Relaxed structures: Ti3Mo3Al2C4

One point defect at a time was put into Ti3Mo3Al2C4: Ti vacancy (site 1 of 3); Ti vacancy (site 2 of 3). The perfect cell has 48 atoms. Its lattice was held, and the atoms relaxed.

A neutral Ti vacancy (site 1 of 3) in Ti3Mo3Al2C4 (P3m1), 48-atom cell, relaxed in PBE (VASP):
{"group": "P3m1", "cell": {"a": 6.078, "c": 18.694}, "sites": [["Al", "1c", "2/3", "1/3", 0.2508], ["Al", "1c", "2/3", "1/3", 0.7469], ["Al", "3d", 0.1635, 0.327, 0.2515], ["Al", "3d", 0.1667, 0.3334, 0.7467], ["C", "1a", 0, 0, 0.568], ["C", "1a", 0, 0, 0.9286], ["C", "1b", "1/3", "2/3", 0.0692], ["C", "1b", "1/3", "2/3", 0.4318], ["C", "3d", 0.0002, 0.5001, 0.9281], ["C", "3d", 0.3339, 0.1669, 0.0687], ["C", "3d", 0.3387, 0.1693, 0.4325], ["C", "3d", 0.5, 0, 0.5689], ["Mo", "1a", 0, 0, 0.1321], ["Mo", "1b", "1/3", "2/3", 0.6313], ["Mo", "1c", "2/3", "1/3", 0.9956], ["Mo", "3d", 0.1674, 0.3348, 0.9958], ["Mo", "3d", 0.3315, 0.1658, 0.631], ["Mo", "3d", 0.5006, 0.0012, 0.1331], ["Ti", "1b", "1/3", "2/3", 0.8681], ["Ti", "1c", "2/3", "1/3", 0.5036], ["Ti", "3d", 0.1646, 0.3292, 0.5007], ["Ti", "3d", 0.333, 0.1665, 0.8683], ["Ti", "3d", 0.5023, 0.0046, 0.3751]]}

A neutral Ti vacancy (site 2 of 3) in Ti3Mo3Al2C4 (P3m1), 48-atom cell, relaxed in PBE (VASP):
{"group": "P3m1", "cell": {"a": 6.078, "c": 18.694}, "sites": [["Al", "1b", "1/3", "2/3", 0.2506], ["Al", "1b", "1/3", "2/3", 0.7486], ["Al", "3d", 0.3276, 0.1638, 0.7492], ["Al", "3d", 0.3365, 0.1683, 0.2501], ["C", "1a", 0, 0, 0.0695], ["C", "1a", 0, 0, 0.431], ["C", "1c", "2/3", "1/3", 0.5688], ["C", "1c", "2/3", "1/3", 0.9296], ["C", "3d", 0.0005, 0.5002, 0.0693], ["C", "3d", 0.0005, 0.5002, 0.4311], ["C", "3d", 0.1664, 0.3329, 0.9283], ["C", "3d", 0.1667, 0.3334, 0.5686], ["Mo", "1a", 0, 0, 0.6307], ["Mo", "1b", "1/3", "2/3", 0.0055], ["Mo", "1c", "2/3", "1/3", 0.1254], ["Mo", "3d", 0.0007, 0.5003, 0.6306], ["Mo", "3d", 0.1687, 0.3375, 0.1344], ["Mo", "3d", 0.3186, 0.1593, 0.9932], ["Ti", "1b", "1/3", "2/3", 0.5014], ["Ti", "1c", "2/3", "1/3", 0.3724], ["Ti", "3d", 0.0028, 0.5014, 0.8707], ["Ti", "3d", 0.1666, 0.3332, 0.3719], ["Ti", "3d", 0.3334, 0.1667, 0.5018]]}
